Relaxed structures: Hf3Zr3AuSb2

Films of Hf3Zr3AuSb2 with (10-10) faces were cut to different thicknesses. Each has the bulk's composition, and bare surfaces. Indices refer to the conventional cell of the ordered crystal (P-62m). The in-plane lattice was held at the bulk's, and all atoms relaxed.

Hf3Zr3AuSb2 (P-62m), relaxed in PBEsol:
{"group": "P-62m", "cell": {"a": 7.696, "c": 3.731}, "sites": [["Au", "1a", 0, 0, 0], ["Hf", "3g", 0, 0.2535, 0.5], ["Sb", "2d", "1/3", "2/3", 0.5], ["Zr", "3f", 0, 0.594, 0]]}

The (10-10) surface of Hf3Zr3AuSb2 (P-62m), 6.7 Å film, relaxed in r2SCAN:
9
Lattice="7.7447 0 0 0 3.7861 0 0 0 18.4166" pbc="T T F"
Zr 2.224 1.893 6.797
Sb 7.679 0 6.921
Hf 4.779 0 7.422
Hf 1.979 0 9.208
Au 4.111 1.893 9.208
Zr 7.138 1.893 9.208
Hf 4.779 0 10.995
Sb 7.679 0 11.496
Zr 2.224 1.893 11.619

The (10-10) surface of Hf3Zr3AuSb2 (P-62m), 6.7 Å film, relaxed in PBEsol:
9
Lattice="7.6961 0 0 0 3.7311 0 0 0 18.4166" pbc="T T F"
Zr 2.226 1.866 6.822
Sb 7.64 0 6.929
Hf 4.776 0 7.434
Hf 1.937 0 9.208
Au 4.053 1.866 9.208
Zr 7.056 1.866 9.208
Hf 4.776 0 10.982
Sb 7.64 0 11.487
Zr 2.226 1.866 11.595

The (10-10) surface of Hf3Zr3AuSb2 (P-62m), 13.3 Å film, relaxed in r2SCAN:
18
Lattice="7.7447 0 0 0 3.7861 0 0 0 25.08" pbc="T T F"
Zr 2.157 1.893 6.756
Sb 7.623 0 6.948
Hf 4.72 0 7.394
Au 3.994 1.893 9.145
Hf 1.953 0 9.189
Zr 7.085 1.893 9.244
Hf 4.91 0 10.862
Sb 0.057 0 11.454
Zr 2.352 1.893 11.9
Zr 6.224 1.893 13.18
Sb 3.929 0 13.626
Hf 1.038 0 14.218
Zr 3.213 1.893 15.836
Hf 5.825 0 15.891
Au 0.121 1.893 15.935
Hf 0.848 0 17.686
Sb 3.751 0 18.132
Zr 6.03 1.893 18.324

The (10-10) surface of Hf3Zr3AuSb2 (P-62m), 13.3 Å film, relaxed in PBEsol:
18
Lattice="7.6961 0 0 0 3.7311 0 0 0 25.08" pbc="T T F"
Zr 2.167 1.866 6.795
Sb 7.583 0 6.976
Hf 4.712 0 7.43
Hf 1.921 0 9.201
Au 3.957 1.866 9.182
Zr 7.021 1.866 9.257
Hf 4.882 0 10.892
Sb 0.052 0 11.455
Zr 2.337 1.866 11.899
Zr 6.185 1.866 13.181
Sb 3.9 0 13.625
Hf 1.034 0 14.188
Zr 3.173 1.866 15.823
Hf 5.769 0 15.879
Au 0.109 1.866 15.898
Hf 0.864 0 17.65
Sb 3.735 0 18.104
Zr 6.015 1.866 18.285

The (10-10) surface of Hf3Zr3AuSb2 (P-62m), 20.0 Å film, relaxed in r2SCAN:
27
Lattice="7.7447 0 0 0 3.7861 0 0 0 31.7434" pbc="T T F"
Zr 2.137 1.893 6.726
Sb 7.603 0 6.921
Hf 4.699 0 7.37
Au 3.97 1.893 9.122
Hf 1.931 0 9.164
Zr 7.059 1.893 9.216
Hf 4.883 0 10.847
Sb 0.037 0 11.423
Zr 2.341 1.893 11.88
Zr 6.2 1.893 13.146
Sb 3.914 0 13.63
Hf 1.022 0 14.188
Hf 5.84 0 15.872
Au 0.049 1.893 15.872
Zr 3.201 1.893 15.872
Hf 1.022 0 17.556
Sb 3.914 0 18.113
Zr 6.2 1.893 18.598
Zr 2.341 1.893 19.863
Sb 0.037 0 20.32
Hf 4.883 0 20.896
Zr 7.059 1.893 22.527
Hf 1.931 0 22.58
Au 3.97 1.893 22.621
Hf 4.699 0 24.373
Sb 7.603 0 24.822
Zr 2.137 1.893 25.017

The (10-10) surface of Hf3Zr3AuSb2 (P-62m), 20.0 Å film, relaxed in PBEsol:
27
Lattice="7.6961 0 0 0 3.7311 0 0 0 31.7434" pbc="T T F"
Zr 2.146 1.866 6.788
Sb 7.563 0 6.973
Hf 4.69 0 7.429
Hf 1.899 0 9.198
Au 3.933 1.866 9.18
Zr 6.996 1.866 9.254
Hf 4.858 0 10.896
Sb 0.035 0 11.448
Zr 2.328 1.866 11.902
Zr 6.165 1.866 13.169
Sb 3.888 0 13.646
Hf 1.021 0 14.185
Hf 5.789 0 15.872
Au 0.048 1.866 15.872
Zr 3.173 1.866 15.872
Hf 1.021 0 17.559
Sb 3.888 0 18.098
Zr 6.165 1.866 18.575
Zr 2.328 1.866 19.842
Sb 0.035 0 20.295
Hf 4.858 0 20.848
Hf 1.899 0 22.545
Zr 6.996 1.866 22.49
Au 3.933 1.866 22.563
Hf 4.69 0 24.315
Sb 7.563 0 24.77
Zr 2.146 1.866 24.955
